Relaxed structures: La2PtNi4Sb3

In La2PtNi4Sb3, one Sb atom in 9 (5-fold site) was replaced by As, Cd or Sn. All runs used one cell of 30 atoms, in which the atoms and the lattice relaxed.

La2PtNi4Sb3 (C222), relaxed in r2SCAN:
{"group": "C222", "cell": {"a": 6.187, "b": 6.191, "c": 10.147}, "sites": [["La", "4k", 0.25, 0.25, 0.7488], ["Ni", "2a", 0, 0, 0], ["Ni", "2b", 0, 0.5, 0], ["Ni", "4k", 0.25, 0.25, 0.3737], ["Pt", "2c", 0, 0.5, 0.5], ["Sb", "2d", 0, 0, 0.5], ["Sb", "4k", 0.25, 0.25, 0.1272]]}

La2PtNi4Sb3 (C222), relaxed in PBEsol:
{"group": "C222", "cell": {"a": 6.113, "b": 6.115, "c": 10.114}, "sites": [["La", "4k", 0.25, 0.25, 0.7485], ["Ni", "2a", 0, 0, 0], ["Ni", "2b", 0, 0.5, 0], ["Ni", "4k", 0.25, 0.25, 0.3718], ["Pt", "2c", 0, 0.5, 0.5], ["Sb", "2d", 0, 0, 0.5], ["Sb", "4k", 0.25, 0.25, 0.1274]]}

La2PtNi4Sb3 (C222), relaxed in r2SCAN+rVV10:
{"group": "C222", "cell": {"a": 6.159, "b": 6.161, "c": 10.116}, "sites": [["La", "4k", 0.25, 0.25, 0.7489], ["Ni", "2a", 0, 0, 0], ["Ni", "2b", 0, 0.5, 0], ["Ni", "4k", 0.25, 0.25, 0.3734], ["Pt", "2c", 0, 0.5, 0.5], ["Sb", "2d", 0, 0, 0.5], ["Sb", "4k", 0.25, 0.25, 0.1274]]}

La2PtNi4Sb3 (C222), relaxed in HSE06:
{"group": "C222", "cell": {"a": 6.189, "b": 6.196, "c": 10.037}, "sites": [["La", "4k", 0.25, 0.25, 0.2502], ["Ni", "2a", 0, 0, 0], ["Ni", "2b", 0, 0.5, 0], ["Ni", "4k", 0.25, 0.25, 0.6271], ["Pt", "2c", 0, 0.5, 0.5], ["Sb", "2d", 0, 0, 0.5], ["Sb", "4k", 0.25, 0.25, 0.8748]]}

As substituting for Sb (5-fold site) in La2PtNi4Sb3 (C222), 1 in 9, relaxed in r2SCAN:
30
Lattice="4.3671 4.368 0 -8.6884 4.3223 0 0 0 10.1045" pbc="T T T"
Ni -4.337 4.338 0.025
Ni -2.153 6.522 0.024
Sb 2.191 4.36 1.203
Sb -6.527 4.342 1.274
Sb -2.146 4.333 1.274
La -4.345 2.17 2.528
La -4.328 6.505 2.528
La 0.008 2.176 2.582
Ni 2.191 4.36 3.719
Ni -6.517 4.33 3.773
Ni -2.156 4.345 3.773
Pt -2.186 2.155 5.063
Sb -4.337 4.338 5.083
Sb 0.025 4.372 5.063
Pt -6.487 6.52 5.063
Pt -2.153 6.522 5.082
Sb -4.331 8.672 5.063
Ni 0.008 2.176 6.357
Ni -4.325 6.513 6.396
Ni 0.019 6.53 6.396
La -6.525 4.349 7.618
La -2.148 4.326 7.618
La 2.191 4.36 7.593
As 0.008 2.176 8.659
Sb 0.072 6.478 8.906
Sb -4.378 6.565 8.906
Ni 0.021 0.266 10.028
Ni -1.916 2.189 10.024
Ni 1.931 2.163 10.024
Ni -0.006 4.087 10.028

As substituting for Sb (5-fold site) in La2PtNi4Sb3 (C222), 1 in 9, relaxed in PBEsol:
30
Lattice="4.3168 4.317 0 -8.5879 4.2714 0 0 0 10.0643" pbc="T T T"
Ni -4.286 4.287 0.025
Ni -2.128 6.445 0.024
Sb 2.166 4.309 1.194
Sb -6.453 4.293 1.271
Sb -2.119 4.28 1.271
La -4.296 2.145 2.523
La -4.277 6.429 2.523
La 0.008 2.151 2.57
Ni -6.438 4.279 3.741
Ni -2.135 4.294 3.741
Ni 2.166 4.309 3.68
Pt -2.167 2.127 5.042
Sb 0.025 4.322 5.042
Pt -6.406 6.446 5.042
Sb -4.281 8.568 5.042
Sb -4.286 4.287 5.068
Pt -2.128 6.445 5.064
Ni 0.008 2.151 6.339
Ni -4.274 6.439 6.398
Ni 0.018 6.451 6.398
La -6.448 4.296 7.586
La -2.124 4.278 7.586
La 2.166 4.309 7.558
As 0.008 2.151 8.618
Sb 0.077 6.396 8.88
Sb -4.332 6.494 8.88
Ni 0.022 0.253 9.983
Ni 1.913 2.137 9.98
Ni -1.898 2.165 9.98
Ni -0.007 4.049 9.983

As substituting for Sb (5-fold site) in La2PtNi4Sb3 (C222), 1 in 9, relaxed in r2SCAN+rVV10:
30
Lattice="4.3457 4.3465 0 -8.6481 4.3034 0 0 0 10.0754" pbc="T T T"
Ni -4.317 4.318 0.025
Ni -2.144 6.491 0.024
Sb 2.18 4.339 1.201
Sb -6.498 4.323 1.272
Sb -2.136 4.312 1.272
La -4.325 2.16 2.52
La -4.309 6.476 2.52
La 0.007 2.166 2.574
Ni 2.18 4.339 3.704
Ni -6.486 4.311 3.758
Ni -2.147 4.324 3.758
Pt -2.179 2.144 5.049
Sb 0.024 4.352 5.049
Pt -6.454 6.491 5.049
Sb -4.312 8.631 5.049
Sb -4.317 4.318 5.069
Pt -2.144 6.491 5.066
Ni 0.007 2.166 6.339
Ni -4.304 6.483 6.384
Ni 0.016 6.499 6.384
La -6.494 4.328 7.595
La -2.139 4.307 7.595
La 2.18 4.339 7.571
As 0.007 2.166 8.632
Sb 0.071 6.446 8.882
Sb -4.359 6.536 8.882
Ni 0.02 0.26 9.998
Ni -1.91 2.179 9.994
Ni 1.925 2.153 9.994
Ni -0.006 4.072 9.998

As substituting for Sb (5-fold site) in La2PtNi4Sb3 (C222), 1 in 9, relaxed in HSE06:
30
Lattice="4.3575 4.3571 0 -8.6735 4.3157 0 0 0 10.0431" pbc="T T T"
Ni -4.33 4.33 0.017
Ni -2.151 6.508 0.014
Sb 2.186 4.35 1.184
Sb -6.512 4.33 1.25
Sb -2.147 4.329 1.25
La -4.337 2.168 2.508
La 0.007 2.172 2.549
La -4.322 6.491 2.508
Ni -6.506 4.319 3.733
Ni -2.154 4.34 3.733
Ni 2.186 4.35 3.682
Pt -2.176 2.152 5.032
Pt 2.19 2.191 5.032
Sb 0.022 4.357 5.029
Sb -4.324 8.66 5.029
Sb -4.33 4.33 5.053
Pt -2.151 6.508 5.056
Ni 0.007 2.172 6.347
Ni -4.324 6.505 6.368
Ni 0.022 6.511 6.368
La 2.186 4.35 7.544
La -6.518 4.344 7.575
La -2.142 4.315 7.575
As 0.007 2.172 8.644
Sb 0.07 6.465 8.865
Sb -4.372 6.551 8.865
Ni 0.023 0.242 9.97
Ni -1.936 2.187 9.969
Ni 1.95 2.156 9.969
Ni -0.009 4.101 9.97

Cd substituting for Sb (5-fold site) in La2PtNi4Sb3 (C222), 1 in 9, relaxed in r2SCAN:
30
Lattice="4.4002 4.4055 0 -8.7732 4.3783 0 0 0 10.0976" pbc="T T T"
Ni -2.545 2.24 0.101
Ni -0.042 4.749 0.091
Ni -6.219 6.534 0.101
Ni -4.322 8.431 0.091
Sb 2.205 4.401 1.166
Sb -6.556 4.369 1.269
Sb -2.208 4.406 1.269
La 0.005 2.198 2.468
La -4.383 6.608 2.605
La 0.019 6.572 2.605
Ni 2.205 4.401 3.686
Ni -6.588 4.408 3.784
Ni -2.176 4.366 3.784
Sb -0.041 0.114 5.041
Sb 0.05 4.282 5.041
Sb -4.382 4.387 5.027
Pt -2.182 6.59 5.02
Pt -2.01 2.165 5.055
Pt 2.019 2.232 5.055
Ni -4.448 6.626 6.16
Ni 0.084 6.554 6.16
Ni 0.005 2.198 6.643
La -2.122 4.317 7.503
La -6.642 4.458 7.503
La 2.205 4.401 7.598
Sb -4.465 2.277 8.633
Sb -4.3 6.498 8.633
Cd 0.005 2.198 9.213
Ni -4.382 4.387 10.034
Ni -2.182 6.59 10.028

Cd substituting for Sb (5-fold site) in La2PtNi4Sb3 (C222), 1 in 9, relaxed in PBEsol:
30
Lattice="4.3401 4.3414 0 -8.6824 4.3436 0 0 0 10.0595" pbc="T T T"
Ni -2.512 2.233 0.083
Ni -0.066 4.682 0.076
Ni -6.171 6.453 0.083
Ni -4.277 8.345 0.076
Sb 2.17 4.342 1.139
Sb -6.484 4.321 1.284
Sb -2.199 4.365 1.284
La 0 2.171 2.451
La -4.357 6.542 2.601
La 0.014 6.485 2.601
Ni 2.17 4.342 3.627
Ni -2.158 4.318 3.764
Ni -6.525 4.368 3.764
Sb -0.05 0.121 5.02
Pt -1.992 2.133 5.037
Pt 1.991 2.209 5.037
Sb 0.049 4.221 5.02
Sb -4.342 4.343 5.012
Pt -2.172 6.514 5.012
Ni 0.073 6.466 6.151
Ni -4.416 6.561 6.151
Ni 0 2.171 6.648
La -2.101 4.261 7.47
La -6.582 4.424 7.47
La 2.17 4.342 7.585
Sb -4.427 2.265 8.593
Sb -4.256 6.421 8.593
Cd 0 2.171 9.195
Ni -4.342 4.343 10.006
Ni -2.172 6.514 9.999

Cd substituting for Sb (5-fold site) in La2PtNi4Sb3 (C222), 1 in 9, relaxed in r2SCAN+rVV10:
30
Lattice="4.373 4.3792 0 -8.7291 4.3622 0 0 0 10.0735" pbc="T T T"
Ni -2.524 2.235 0.094
Ni -0.048 4.716 0.083
Ni -6.199 6.501 0.094
Ni -4.302 8.399 0.083
Sb 2.189 4.376 1.159
Sb -6.522 4.349 1.273
Sb -2.201 4.387 1.273
La 0.003 2.187 2.457
La 0.016 6.537 2.602
La -4.367 6.578 2.602
Ni 2.189 4.376 3.665
Ni -2.168 4.345 3.773
Ni -6.555 4.391 3.773
Sb -0.042 0.115 5.028
Pt -2.003 2.152 5.041
Pt 2.009 2.222 5.041
Sb 0.048 4.259 5.028
Sb -4.362 4.368 5.019
Pt -2.175 6.557 5.011
Ni 0.079 6.518 6.151
Ni -4.429 6.597 6.151
Ni 0.003 2.187 6.632
La -2.111 4.294 7.487
La -6.612 4.441 7.487
La 2.189 4.376 7.586
Sb -4.443 2.268 8.611
Sb -4.281 6.468 8.611
Cd 0.003 2.187 9.191
Ni -4.362 4.368 10.013
Ni -2.175 6.557 10.008

Cd substituting for Sb (5-fold site) in La2PtNi4Sb3 (C222), 1 in 9, relaxed in HSE06:
30
Lattice="4.4165 4.4166 0 -8.7764 4.3602 0 0 0 10.0078" pbc="T T T"
Ni -2.553 2.215 0.109
Ni -0.019 4.764 0.1
Ni -6.204 6.543 0.109
Ni -4.322 8.411 0.1
Sb -6.559 4.365 1.217
Sb -2.198 4.393 1.217
Sb 2.218 4.407 1.166
La 0.009 2.199 2.497
La -4.355 6.593 2.566
La 0.014 6.581 2.566
Ni -6.578 4.384 3.72
Ni -2.179 4.374 3.72
Ni 2.218 4.407 3.675
Sb -0.026 0.108 4.996
Pt -1.956 2.181 5.016
Pt 1.975 2.216 5.016
Sb 0.045 4.29 4.996
Sb -4.379 4.379 4.977
Pt -2.171 6.587 4.998
Ni -4.289 2.144 6.093
Ni -4.468 6.614 6.093
Ni 0.009 2.199 6.652
La -2.121 4.325 7.436
La -6.636 4.433 7.436
La 2.218 4.407 7.486
Sb -4.465 2.282 8.556
Sb -4.293 6.476 8.556
Cd 0.009 2.199 9.2
Ni -4.379 4.379 9.932
Ni -2.171 6.587 9.911

Sn substituting for Sb (5-fold site) in La2PtNi4Sb3 (C222), 1 in 9, relaxed in r2SCAN:
30
Lattice="4.366 4.3732 0 -8.7411 4.3823 0 0 0 10.1713" pbc="T T T"
Ni -2.341 2.279 0.028
Ni -0.092 4.53 0.019
Ni -6.404 6.48 0.028
Ni -4.286 8.601 0.019
Sb 2.181 4.375 1.168
Sb -6.523 4.349 1.342
Sb -2.222 4.41 1.342
La -0.002 2.188 2.474
La 0.019 6.534 2.619
La -4.397 6.598 2.619
Ni 2.181 4.375 3.672
Ni -2.173 4.349 3.845
Ni -6.571 4.409 3.845
Sb -0.053 0.077 5.084
Pt -2.079 2.129 5.078
Pt 2.076 2.247 5.078
Sb 0.05 4.299 5.084
Sb -4.372 4.379 5.082
Pt -2.189 6.566 5.081
Ni -4.323 2.167 6.286
Ni -4.421 6.591 6.286
Ni -0.002 2.188 6.558
La -2.148 4.345 7.565
La -6.596 4.414 7.565
La 2.181 4.375 7.672
Sb -4.406 2.233 8.786
Sb -4.338 6.525 8.786
Sn -0.002 2.188 9.076
Ni -4.372 4.379 10.156
Ni -2.189 6.566 10.156

Sn substituting for Sb (5-fold site) in La2PtNi4Sb3 (C222), 1 in 9, relaxed in PBEsol:
30
Lattice="4.3097 4.3146 0 -8.6482 4.3434 0 0 0 10.1302" pbc="T T T"
Ni -2.342 2.27 0.029
Ni -0.112 4.501 0.021
Ni -6.316 6.398 0.029
Ni -4.236 8.481 0.021
Sb 2.15 4.319 1.136
Sb -6.447 4.298 1.35
Sb -2.211 4.369 1.35
La -0.005 2.162 2.458
La 0.016 6.45 2.617
La -4.364 6.533 2.617
Ni 2.15 4.319 3.614
Ni -2.151 4.3 3.82
Ni -6.507 4.368 3.82
Sb -0.062 0.088 5.062
Pt -2.047 2.1 5.059
Pt 2.037 2.225 5.059
Sb 0.053 4.236 5.062
Sb -4.329 4.334 5.062
Pt -2.174 6.491 5.065
Ni -4.388 6.527 6.266
Ni 0.04 6.456 6.266
Ni -0.005 2.162 6.58
La -2.122 4.288 7.524
La -6.536 4.379 7.524
La 2.15 4.319 7.649
Sb -4.371 2.225 8.731
Sb -4.287 6.443 8.731
Sn -0.005 2.162 9.076
Ni -4.329 4.334 10.114
Ni -2.174 6.491 10.113

Sn substituting for Sb (5-fold site) in La2PtNi4Sb3 (C222), 1 in 9, relaxed in r2SCAN+rVV10:
30
Lattice="4.3446 4.3511 0 -8.7038 4.3658 0 0 0 10.1368" pbc="T T T"
Ni -2.334 2.268 0.026
Ni -0.093 4.512 0.018
Ni -6.375 6.453 0.026
Ni -4.271 8.561 0.018
Sb 2.17 4.354 1.162
Sb -6.494 4.33 1.34
Sb -2.214 4.391 1.34
La -0.002 2.178 2.464
La 0.016 6.504 2.61
La -4.38 6.569 2.61
Ni 2.17 4.354 3.655
Ni -2.166 4.331 3.829
Ni -6.543 4.391 3.829
Sb -0.053 0.078 5.066
Pt -2.07 2.121 5.061
Pt 2.065 2.235 5.061
Sb 0.048 4.278 5.066
Sb -4.354 4.361 5.066
Pt -2.182 6.536 5.064
Ni 0.041 6.508 6.267
Ni -4.405 6.565 6.267
Ni -0.002 2.178 6.541
La -2.14 4.325 7.54
La -6.569 4.397 7.54
La 2.17 4.354 7.648
Sb -4.39 2.227 8.753
Sb -4.319 6.495 8.753
Sn -0.002 2.178 9.05
Ni -4.354 4.361 10.123
Ni -2.182 6.536 10.122

Sn substituting for Sb (5-fold site) in La2PtNi4Sb3 (C222), 1 in 9, relaxed in HSE06:
30
Lattice="4.3573 4.3635 0 -8.7132 4.3621 0 0 0 10.1299" pbc="T T T"
Ni -2.361 2.282 0.036
Ni -0.097 4.544 0.026
Ni -6.352 6.443 0.036
Ni -4.259 8.544 0.026
Sb 2.179 4.363 1.116
Sb -6.498 4.326 1.326
Sb -2.215 4.399 1.326
La 0 2.182 2.468
La 0.027 6.51 2.617
La -4.382 6.579 2.617
Ni 2.179 4.363 3.606
Ni -2.17 4.333 3.815
Ni -6.543 4.392 3.815
Sb -0.057 0.096 5.062
Pt -2.014 2.111 5.057
Pt 2.015 2.252 5.057
Sb 0.057 4.267 5.062
Sb -4.356 4.363 5.059
Pt -2.178 6.544 5.069
Ni -4.282 2.154 6.245
Ni -4.431 6.572 6.245
Ni 0 2.182 6.637
La -2.134 4.328 7.528
La -6.579 4.397 7.528
La 2.179 4.363 7.633
Sb -4.392 2.23 8.736
Sb -4.321 6.495 8.736
Sn 0 2.182 9.125
Ni -4.356 4.363 10.109
Ni -2.178 6.544 10.1
